Relaxed structures: Cu2ZnSiTe4

In Cu2ZnSiTe4, one Cu atom in 8 was replaced by Ca, Fe or Sn. All runs used one cell of 32 atoms, in which the atoms and the lattice relaxed.

Ca substituting for Cu in Cu2ZnSiTe4 (I-42m), 1 in 8, relaxed in r2SCAN:
{"group": "I-4", "cell": {"a": 8.576, "c": 24.201}, "sites": [["Ca", "2a", 0, 0, 0], ["Cu", "2b", 0, 0, 0.5], ["Cu", "2c", 0, 0.5, 0.25], ["Cu", "2d", 0, 0.5, 0.75], ["Cu", "4e", 0, 0, 0.2452], ["Cu", "4f", 0, 0.5, 0.5025], ["Si", "8g", 0.241, 0.2447, 0.6285], ["Te", "8g", 0.005, 0.248, 0.5605], ["Te", "8g", 0.0062, 0.278, 0.0717], ["Te", "8g", 0.007, 0.7561, 0.3057], ["Te", "8g", 0.0079, 0.7464, 0.8103], ["Zn", "8g", 0.2383, 0.7541, 0.6296]]}

Ca substituting for Cu in Cu2ZnSiTe4 (I-42m), 1 in 8, relaxed in PBEsol:
{"group": "I-4", "cell": {"a": 8.52, "c": 23.921}, "sites": [["Ca", "2a", 0, 0, 0], ["Cu", "2b", 0, 0, 0.5], ["Cu", "2c", 0, 0.5, 0.25], ["Cu", "2d", 0, 0.5, 0.75], ["Cu", "4e", 0, 0, 0.2448], ["Cu", "4f", 0, 0.5, 0.5026], ["Si", "8g", 0.2403, 0.2446, 0.6285], ["Te", "8g", 0.0041, 0.2479, 0.5597], ["Te", "8g", 0.0056, 0.2796, 0.0715], ["Te", "8g", 0.0059, 0.7561, 0.3049], ["Te", "8g", 0.0066, 0.7462, 0.8098], ["Zn", "8g", 0.238, 0.7544, 0.6296]]}

Fe substituting for Cu in Cu2ZnSiTe4 (I-42m), 1 in 8, spin-polarized, relaxed in r2SCAN:
{"group": "I-4", "cell": {"a": 8.47, "c": 23.834}, "sites": [["Cu", "2b", 0, 0, 0.5], ["Cu", "2c", 0, 0.5, 0.25], ["Cu", "2d", 0, 0.5, 0.75], ["Cu", "4e", 0, 0, 0.2493], ["Cu", "4f", 0, 0.5, 0.501], ["Fe", "2a", 0, 0, 0], ["Si", "8g", 0.249, 0.75, 0.3744], ["Te", "8g", 0.0068, 0.2528, 0.0605], ["Te", "8g", 0.0076, 0.7507, 0.3097], ["Te", "8g", 0.0081, 0.7496, 0.8103], ["Te", "8g", 0.0091, 0.2493, 0.5605], ["Zn", "8g", 0.2483, 0.7504, 0.6253]]}

Fe substituting for Cu in Cu2ZnSiTe4 (I-42m), 1 in 8, spin-polarized, relaxed in PBEsol:
{"group": "I-4", "cell": {"a": 8.412, "c": 23.54}, "sites": [["Cu", "2b", 0, 0, 0.5], ["Cu", "2c", 0, 0.5, 0.25], ["Cu", "2d", 0, 0.5, 0.75], ["Cu", "4e", 0, 0, 0.2498], ["Cu", "4f", 0, 0.5, 0.5008], ["Fe", "2a", 0, 0, 0], ["Si", "8g", 0.2492, 0.2505, 0.1254], ["Te", "8g", 0.0047, 0.25, 0.059], ["Te", "8g", 0.006, 0.7502, 0.3094], ["Te", "8g", 0.0067, 0.7499, 0.8096], ["Te", "8g", 0.0081, 0.2494, 0.5598], ["Zn", "8g", 0.2481, 0.7497, 0.6252]]}

Sn substituting for Cu in Cu2ZnSiTe4 (I-42m), 1 in 8, relaxed in r2SCAN:
{"group": "I-4", "cell": {"a": 8.58, "c": 24.241}, "sites": [["Cu", "2b", 0, 0, 0.5], ["Cu", "2c", 0, 0.5, 0.25], ["Cu", "2d", 0, 0.5, 0.75], ["Cu", "4e", 0, 0, 0.2446], ["Cu", "4f", 0, 0.5, 0.5039], ["Si", "8g", 0.2415, 0.2432, 0.6288], ["Sn", "2a", 0, 0, 0], ["Te", "8g", 0.0055, 0.7567, 0.3053], ["Te", "8g", 0.0061, 0.2472, 0.5607], ["Te", "8g", 0.0062, 0.2828, 0.0722], ["Te", "8g", 0.0083, 0.7462, 0.8105], ["Zn", "8g", 0.2373, 0.7533, 0.6297]]}

Sn substituting for Cu in Cu2ZnSiTe4 (I-42m), 1 in 8, relaxed in PBEsol:
{"group": "I-4", "cell": {"a": 8.525, "c": 23.936}, "sites": [["Cu", "2b", 0, 0, 0.5], ["Cu", "2c", 0, 0.5, 0.25], ["Cu", "2d", 0, 0.5, 0.75], ["Cu", "4e", 0, 0, 0.2444], ["Cu", "4f", 0, 0.5, 0.5046], ["Si", "8g", 0.2416, 0.2435, 0.6288], ["Sn", "2a", 0, 0, 0], ["Te", "8g", 0.0049, 0.2854, 0.0717], ["Te", "8g", 0.005, 0.7564, 0.3045], ["Te", "8g", 0.0054, 0.2468, 0.56], ["Te", "8g", 0.0068, 0.7461, 0.81], ["Zn", "8g", 0.2372, 0.7539, 0.6296]]}
